Relaxed structures: InGaPAs

In InGaPAs, a fraction x of the Ga atoms was replaced by Al. Every composition used one cell of 8 atoms with 2 of these sites, and the atoms and the lattice relaxed.

InGaPAs (Pmm2), relaxed in PBEsol (our DFT code):
{"group": "Pmm2", "cell": {"a": 4.05, "b": 4.076, "c": 5.8}, "sites": [["As", "1c", 0.5, 0, 0.271], ["Ga", "1d", 0.5, 0.5, 0.5079], ["In", "1a", 0, 0, 0.9909], ["P", "1b", 0, 0.5, 0.7302]]}

InGaPAs (Pmm2), relaxed in optB88-vdW (VASP):
{"group": "Pmm2", "cell": {"a": 4.102, "b": 4.134, "c": 5.887}, "sites": [["As", "1c", 0.5, 0, 0.2709], ["Ga", "1d", 0.5, 0.5, 0.508], ["In", "1a", 0, 0, 0.9905], ["P", "1b", 0, 0.5, 0.7305]]}

InGaPAs (Pmm2), relaxed in rev-vdW-DF2 (CP2K):
{"group": "Pmm2", "cell": {"a": 4.105, "b": 4.141, "c": 5.898}, "sites": [["As", "1c", 0.5, 0, 0.271], ["Ga", "1d", 0.5, 0.5, 0.5075], ["In", "1a", 0, 0, 0.9906], ["P", "1b", 0, 0.5, 0.7309]]}

In2AlGaP2As2 (Fmm2), relaxed in PBEsol (our DFT code):
{"group": "Fmm2", "cell": {"a": 8.114, "b": 8.165, "c": 11.575}, "sites": [["Al", "4a", 0, 0, 0.7455], ["As", "8c", 0, 0.2497, 0.8643], ["Ga", "4a", 0, 0, 0.2466], ["In", "8b", 0.25, 0.25, 0.0045], ["P", "8d", 0.2494, 0, 0.1351]]}

In2AlGaP2As2 (Fmm2), relaxed in optB88-vdW (VASP):
{"group": "Fmm2", "cell": {"a": 8.2, "b": 8.258, "c": 11.733}, "sites": [["Al", "4a", 0, 0, 0.7452], ["As", "8c", 0, 0.2485, 0.864], ["Ga", "4a", 0, 0, 0.2467], ["In", "8b", 0.25, 0.25, 0.0046], ["P", "8d", 0.2493, 0, 0.6355]]}

In2AlGaP2As2 (Fmm2), relaxed in rev-vdW-DF2 (CP2K):
{"group": "Fmm2", "cell": {"a": 8.207, "b": 8.269, "c": 11.752}, "sites": [["Al", "4a", 0, 0, 0.7445], ["As", "8c", 0, 0.2478, 0.864], ["Ga", "4a", 0, 0, 0.2477], ["In", "8b", 0.25, 0.25, 0.0046], ["P", "8d", 0.2495, 0, 0.6354]]}

InAlPAs (Pmm2), relaxed in optB88-vdW (VASP):
{"group": "Pmm2", "cell": {"a": 4.098, "b": 4.13, "c": 5.845}, "sites": [["Al", "1b", 0, 0.5, 0.5083], ["As", "1a", 0, 0, 0.2733], ["In", "1c", 0.5, 0, 0.9909], ["P", "1d", 0.5, 0.5, 0.7275]]}
